Relaxed structures: LaNbO4

In LaNbO4, one Nb atom in 4 was replaced by Re or Ir. All runs used one cell of 24 atoms, in which the atoms and the lattice relaxed.

Re substituting for Nb in LaNbO4 (C2/c), 1 in 4, spin-polarized, relaxed in HSE06:
24
Lattice="-0.2933 -5.7437 -3.9624 -0.2933 5.7437 -3.9624 7.2288 0 0.0651" pbc="T T T"
O 4.032 -0.341 -7.123
Re 2.198 1.057 -6.91
O 0.363 -0.341 -6.696
O 1.888 -2.315 -5.315
O 5.521 3.421 -5.259
O 2.403 0.379 -5.155
La 0.558 4.218 -4.973
La 4.131 -1.526 -4.884
Nb 0.532 -1.132 -4.943
O 5.884 0.368 -4.66
O 6.396 -2.322 -4.533
O 2.801 3.429 -4.542
O 3.814 -3.421 -3.3
O 0.237 2.33 -3.323
O 0.772 -0.376 -3.199
La 6.105 -4.234 -2.915
Nb 6.105 1.141 -2.915
La 2.491 1.517 -2.947
O 4.21 -0.376 -2.696
O 1.168 -3.421 -2.595
O 4.745 2.33 -2.572
O 6.327 0.368 -1.17
Nb 4.449 -1.132 -0.952
O 2.578 0.379 -0.74

Re substituting for Nb in LaNbO4 (C2/c), 1 in 4, spin-polarized, relaxed in PBEsol:
24
Lattice="-0.2937 -5.6951 -3.9638 -0.2937 5.6951 -3.9638 7.1689 0 0.0702" pbc="T T T"
O 3.975 -0.33 -7.096
Re 2.174 1.032 -6.91
O 0.374 -0.33 -6.724
O 1.872 -2.313 -5.315
O 5.48 3.367 -5.263
O 2.346 0.373 -5.134
La 0.551 4.177 -4.969
La 4.092 -1.518 -4.888
Nb 0.517 -1.105 -4.941
O 5.857 0.35 -4.686
O 6.332 -2.328 -4.524
O 2.77 3.382 -4.542
O 3.777 -3.377 -3.307
O 0.237 2.332 -3.322
O 0.734 -0.356 -3.172
La 6.053 -4.196 -2.911
Nb 6.053 1.11 -2.911
La 2.468 1.513 -2.947
O 4.202 -0.356 -2.721
O 1.16 -3.377 -2.586
O 4.699 2.332 -2.571
O 6.248 0.35 -1.137
Nb 4.419 -1.105 -0.952
O 2.59 0.373 -0.759

Re substituting for Nb in LaNbO4 (C2/c), 1 in 4, spin-polarized, relaxed in r2SCAN:
24
Lattice="-0.2905 -5.7503 -3.9707 -0.2905 5.7503 -3.9707 7.259 0 0.0578" pbc="T T T"
O 4.064 -0.343 -7.141
Re 2.214 1.069 -6.927
O 0.363 -0.343 -6.713
O 1.905 -2.33 -5.325
O 5.555 3.41 -5.275
O 2.415 0.381 -5.17
Nb 0.537 -1.142 -4.954
La 0.565 4.226 -4.981
La 4.153 -1.524 -4.903
O 5.912 0.367 -4.677
O 6.422 -2.341 -4.55
O 2.813 3.42 -4.558
O 3.833 -3.416 -3.309
O 0.246 2.348 -3.327
O 0.778 -0.374 -3.206
La 2.504 1.518 -2.956
La 6.134 -4.242 -2.927
Nb 6.134 1.152 -2.927
O 4.23 -0.374 -2.707
O 1.175 -3.416 -2.603
O 4.762 2.348 -2.586
O 6.356 0.367 -1.178
Nb 4.472 -1.142 -0.958
O 2.594 0.381 -0.743

Re substituting for Nb in LaNbO4 (C2/c), 1 in 4, spin-polarized, relaxed in r2SCAN+D3(BJ):
24
Lattice="-0.2918 -5.7221 -3.9645 -0.2918 5.7221 -3.9645 7.2334 0 0.062" pbc="T T T"
O 4.038 -0.34 -7.122
Re 2.202 1.062 -6.915
O 0.365 -0.34 -6.708
O 1.896 -2.325 -5.313
O 5.534 3.385 -5.261
O 2.394 0.378 -5.155
La 0.56 4.204 -4.972
La 4.135 -1.518 -4.893
Nb 0.531 -1.134 -4.946
O 5.897 0.362 -4.673
O 2.8 3.397 -4.552
O 6.395 -2.337 -4.542
O 3.819 -3.39 -3.298
O 0.243 2.343 -3.318
O 0.763 -0.368 -3.194
La 2.494 1.512 -2.95
La 6.11 -4.22 -2.919
Nb 6.11 1.142 -2.919
O 4.224 -0.368 -2.706
O 1.169 -3.39 -2.602
O 4.744 2.343 -2.583
O 6.324 0.362 -1.166
Nb 4.457 -1.134 -0.955
O 2.593 0.378 -0.745

Ir substituting for Nb in LaNbO4 (C2/c), 1 in 4, spin-polarized, relaxed in HSE06:
24
Lattice="-0.3225 -5.7114 -4.004 -0.3225 5.7114 -4.004 7.1955 0 0.1208" pbc="T T T"
O 3.875 -0.367 -7.153
Ir 2.134 0.937 -6.962
O 0.393 -0.367 -6.77
O 1.845 -2.264 -5.331
O 5.454 3.392 -5.278
O 2.37 0.486 -5.12
La 0.536 4.172 -5.058
Nb 0.476 -1.103 -4.968
La 4.054 -1.539 -4.861
O 5.861 0.354 -4.667
O 2.745 3.447 -4.588
O 6.332 -2.319 -4.52
O 0.199 2.33 -3.354
O 3.792 -3.466 -3.314
O 0.721 -0.37 -3.214
La 2.456 1.558 -2.958
La 6.054 -4.231 -2.897
Nb 6.054 1.121 -2.897
O 4.192 -0.37 -2.701
O 1.121 -3.466 -2.601
O 4.714 2.33 -2.562
O 6.248 0.354 -1.127
Nb 4.437 -1.103 -0.947
O 2.543 0.486 -0.795

Ir substituting for Nb in LaNbO4 (C2/c), 1 in 4, spin-polarized, relaxed in PBEsol:
24
Lattice="-0.32 -5.659 -4.007 -0.32 5.659 -4.007 7.1458 0 0.1205" pbc="T T T"
O 3.841 -0.364 -7.138
Ir 2.12 0.921 -6.967
O 0.399 -0.364 -6.796
O 1.842 -2.271 -5.333
O 5.421 3.342 -5.288
O 2.315 0.46 -5.103
La 0.527 4.132 -5.056
Nb 0.478 -1.079 -4.968
La 4.032 -1.527 -4.871
O 5.835 0.347 -4.694
O 2.717 3.388 -4.594
O 6.284 -2.317 -4.519
O 0.204 2.335 -3.357
O 3.772 -3.411 -3.316
O 0.694 -0.352 -3.191
La 2.44 1.546 -2.96
La 6.013 -4.188 -2.9
Nb 6.013 1.099 -2.9
O 4.185 -0.352 -2.729
O 1.107 -3.411 -2.605
O 4.675 2.335 -2.564
O 6.19 0.347 -1.106
Nb 4.401 -1.079 -0.952
O 2.565 0.46 -0.817

Ir substituting for Nb in LaNbO4 (C2/c), 1 in 4, spin-polarized, relaxed in r2SCAN:
24
Lattice="-0.3212 -5.7163 -4.0152 -0.3212 5.7163 -4.0152 7.2255 0 0.1165" pbc="T T T"
O 3.904 -0.37 -7.177
Ir 2.147 0.943 -6.983
O 0.391 -0.37 -6.788
O 1.86 -2.277 -5.347
O 5.488 3.377 -5.295
O 2.39 0.491 -5.135
La 0.544 4.178 -5.073
Nb 0.475 -1.115 -4.982
La 4.072 -1.539 -4.878
O 5.885 0.352 -4.683
O 2.756 3.439 -4.604
O 6.354 -2.34 -4.539
O 0.206 2.348 -3.361
O 3.813 -3.454 -3.328
O 0.729 -0.368 -3.227
La 2.469 1.561 -2.968
La 6.081 -4.24 -2.909
Nb 6.081 1.13 -2.909
O 4.208 -0.368 -2.709
O 1.124 -3.454 -2.607
O 4.731 2.348 -2.575
O 6.277 0.352 -1.136
Nb 4.462 -1.115 -0.954
O 2.547 0.491 -0.8

Ir substituting for Nb in LaNbO4 (C2/c), 1 in 4, spin-polarized, relaxed in r2SCAN+D3(BJ):
24
Lattice="-0.3209 -5.6881 -4.009 -0.3209 5.6881 -4.009 7.2033 0 0.1176" pbc="T T T"
O 3.889 -0.371 -7.16
Ir 2.14 0.939 -6.972
O 0.39 -0.371 -6.784
O 1.854 -2.275 -5.334
O 5.47 3.354 -5.284
O 2.368 0.482 -5.123
La 0.539 4.159 -5.063
Nb 0.475 -1.108 -4.974
La 4.061 -1.529 -4.871
O 5.871 0.351 -4.68
O 2.746 3.413 -4.6
O 6.334 -2.334 -4.533
O 0.206 2.345 -3.352
O 3.801 -3.429 -3.317
O 0.718 -0.362 -3.216
La 2.461 1.554 -2.963
La 6.062 -4.219 -2.904
Nb 6.062 1.125 -2.904
O 4.203 -0.362 -2.709
O 1.12 -3.429 -2.609
O 4.715 2.345 -2.573
O 6.253 0.351 -1.128
Nb 4.446 -1.108 -0.951
O 2.553 0.482 -0.802
